Relaxed structures: MgNi2In

One point defect at a time was put into MgNi2In: Ni vacancy; Mg-on-Ni antisite. The perfect cell has 32 atoms. Its lattice was held, and the atoms relaxed.

MgNi2In (P4/mmm), relaxed in PBEsol:
{"group": "P4/mmm", "cell": {"a": 4.238, "c": 3.165}, "sites": [["In", "1c", 0.5, 0.5, 0], ["Mg", "1a", 0, 0, 0], ["Ni", "2e", 0, 0.5, 0.5]]}

MgNi2In (P4/mmm), relaxed in r2SCAN+rVV10:
{"group": "P4/mmm", "cell": {"a": 4.235, "c": 3.169}, "sites": [["In", "1c", 0.5, 0.5, 0], ["Mg", "1a", 0, 0, 0], ["Ni", "2e", 0, 0.5, 0.5]]}

A neutral Ni vacancy in MgNi2In (P4/mmm), 32-atom cell, relaxed in r2SCAN:
{"group": "Immm", "cell": {"a": 8.507, "b": 8.507, "c": 12.704}, "sites": [["In", "8l", 0, 0.2467, 0.1228], ["In", "8l", 0, 0.2507, 0.3746], ["Mg", "8m", 0.2471, 0, 0.1226], ["Mg", "8m", 0.2484, 0.5, 0.1267], ["Ni", "2b", 0, 0.5, 0.5], ["Ni", "2c", 0, 0, 0.5], ["Ni", "2d", 0, 0.5, 0], ["Ni", "4i", 0, 0, 0.2522], ["Ni", "4j", 0, 0.5, 0.251], ["Ni", "8k", 0.25, 0.25, 0.25], ["Ni", "8n", 0.2457, 0.2413, 0.5]]}

A neutral Ni vacancy in MgNi2In (P4/mmm), 32-atom cell, relaxed in PBEsol:
{"group": "Immm", "cell": {"a": 8.476, "b": 8.476, "c": 12.662}, "sites": [["In", "8l", 0, 0.2468, 0.1228], ["In", "8l", 0, 0.2507, 0.3745], ["Mg", "8m", 0.2463, 0, 0.1221], ["Mg", "8m", 0.2484, 0.5, 0.1269], ["Ni", "2b", 0, 0.5, 0.5], ["Ni", "2c", 0, 0, 0.5], ["Ni", "2d", 0, 0.5, 0], ["Ni", "4i", 0, 0, 0.252], ["Ni", "4j", 0, 0.5, 0.2514], ["Ni", "8k", 0.25, 0.25, 0.25], ["Ni", "8n", 0.2456, 0.2411, 0.5]]}

A neutral Ni vacancy in MgNi2In (P4/mmm), 32-atom cell, relaxed in r2SCAN+rVV10:
{"group": "Immm", "cell": {"a": 8.469, "b": 8.469, "c": 12.675}, "sites": [["In", "8l", 0, 0.2464, 0.1226], ["In", "8l", 0, 0.2508, 0.3745], ["Mg", "8m", 0.2469, 0, 0.1223], ["Mg", "8m", 0.2484, 0.5, 0.1267], ["Ni", "2b", 0, 0.5, 0.5], ["Ni", "2c", 0, 0, 0.5], ["Ni", "2d", 0, 0.5, 0], ["Ni", "4i", 0, 0, 0.2522], ["Ni", "4j", 0, 0.5, 0.2509], ["Ni", "8k", 0.25, 0.25, 0.25], ["Ni", "8n", 0.2456, 0.2411, 0.5]]}

A neutral Mg-on-Ni antisite in MgNi2In (P4/mmm), 32-atom cell, relaxed in r2SCAN:
{"group": "Immm", "cell": {"a": 8.507, "b": 8.507, "c": 12.704}, "sites": [["In", "8l", 0, 0.2474, 0.3764], ["In", "8l", 0, 0.2596, 0.1301], ["Mg", "2a", 0, 0, 0], ["Mg", "8m", 0.24, 0.5, 0.369], ["Mg", "8m", 0.2482, 0, 0.3758], ["Ni", "2b", 0, 0.5, 0.5], ["Ni", "2c", 0, 0, 0.5], ["Ni", "2d", 0, 0.5, 0], ["Ni", "4i", 0, 0, 0.2467], ["Ni", "4j", 0, 0.5, 0.252], ["Ni", "8k", 0.25, 0.25, 0.25], ["Ni", "8n", 0.2464, 0.2463, 0]]}

A neutral Mg-on-Ni antisite in MgNi2In (P4/mmm), 32-atom cell, relaxed in PBEsol:
{"group": "Immm", "cell": {"a": 8.476, "b": 8.476, "c": 12.662}, "sites": [["In", "8l", 0, 0.2473, 0.3764], ["In", "8l", 0, 0.2597, 0.1301], ["Mg", "2a", 0, 0, 0], ["Mg", "8m", 0.2401, 0.5, 0.3691], ["Mg", "8m", 0.2482, 0, 0.3758], ["Ni", "2b", 0, 0.5, 0.5], ["Ni", "2c", 0, 0, 0.5], ["Ni", "2d", 0, 0.5, 0], ["Ni", "4i", 0, 0, 0.2465], ["Ni", "4j", 0, 0.5, 0.2521], ["Ni", "8k", 0.25, 0.25, 0.25], ["Ni", "8n", 0.2461, 0.2461, 0]]}

A neutral Mg-on-Ni antisite in MgNi2In (P4/mmm), 32-atom cell, relaxed in r2SCAN+rVV10:
{"group": "Immm", "cell": {"a": 8.469, "b": 8.469, "c": 12.675}, "sites": [["In", "8l", 0, 0.2474, 0.3764], ["In", "8l", 0, 0.2594, 0.13], ["Mg", "2a", 0, 0, 0], ["Mg", "8m", 0.2402, 0.5, 0.3691], ["Mg", "8m", 0.2482, 0, 0.3758], ["Ni", "2b", 0, 0.5, 0.5], ["Ni", "2c", 0, 0, 0.5], ["Ni", "2d", 0, 0.5, 0], ["Ni", "4i", 0, 0, 0.2468], ["Ni", "4j", 0, 0.5, 0.252], ["Ni", "8k", 0.25, 0.25, 0.25], ["Ni", "8n", 0.2466, 0.2465, 0]]}
